Relaxed structures: CoNi2O4

In CoNi2O4, every Ni atom was replaced by Al, Fe or Ga. Each began in the structure of CoNi2O4, and the atoms and the lattice relaxed within its symmetry.

CoNi2O4 (Fd-3m), spin-polarized, relaxed in r2SCAN:
{"group": "Fd-3m", "origin": 2, "cell": {"a": 8.146}, "sites": [["Co", "8a", 0.125, 0.125, 0.125], ["Ni", "16d", 0, 0, 0.5], ["O", "32e", 0.01, 0.01, 0.74]]}

CoNi2O4 (Fd-3m), spin-polarized, relaxed in PBEsol (doubtful):
{"group": "Fd-3m", "origin": 2, "cell": {"a": 8.047}, "sites": [["Co", "8a", 0.125, 0.125, 0.125], ["Ni", "16d", 0, 0, 0.5], ["O", "32e", 0.0081, 0.0081, 0.7419]]}

CoAl2O4 (Fd-3m), spin-polarized, not the ground state, relaxed in r2SCAN:
{"group": "Fd-3m", "origin": 2, "cell": {"a": 8.094}, "sites": [["Al", "16d", 0, 0, 0.5], ["Co", "8a", 0.125, 0.125, 0.125], ["O", "32e", 0.0144, 0.0144, 0.7356]]}

CoFe2O4 (Fd-3m), spin-polarized, relaxed in r2SCAN:
{"group": "Fd-3m", "origin": 2, "cell": {"a": 8.45}, "sites": [["Co", "8a", 0.125, 0.125, 0.125], ["Fe", "16d", 0, 0, 0.5], ["O", "32e", 0.0093, 0.0093, 0.7407]]}

CoGa2O4 (Fd-3m), spin-polarized, not the ground state, relaxed in r2SCAN:
{"group": "Fd-3m", "origin": 2, "cell": {"a": 8.339}, "sites": [["Co", "8a", 0.125, 0.125, 0.125], ["Ga", "16d", 0, 0, 0.5], ["O", "32e", 0.0117, 0.0117, 0.7383]]}

CoAl2O4 (Fd-3m), held on the lattice of CoNi2O4, spin-polarized, relaxed in r2SCAN:
{"group": "Fd-3m", "origin": 2, "cell": {"a": 8.146}, "sites": [["Al", "16d", 0, 0, 0.5], ["Co", "8a", 0.125, 0.125, 0.125], ["O", "32e", 0.0146, 0.0146, 0.7354]]}

CoAl2O4 (Fd-3m), held on the lattice of CoNi2O4, spin-polarized, relaxed in PBEsol:
{"group": "Fd-3m", "origin": 2, "cell": {"a": 8.047}, "sites": [["Al", "16d", 0, 0, 0.5], ["Co", "8a", 0.125, 0.125, 0.125], ["O", "32e", 0.0138, 0.0138, 0.7362]]}
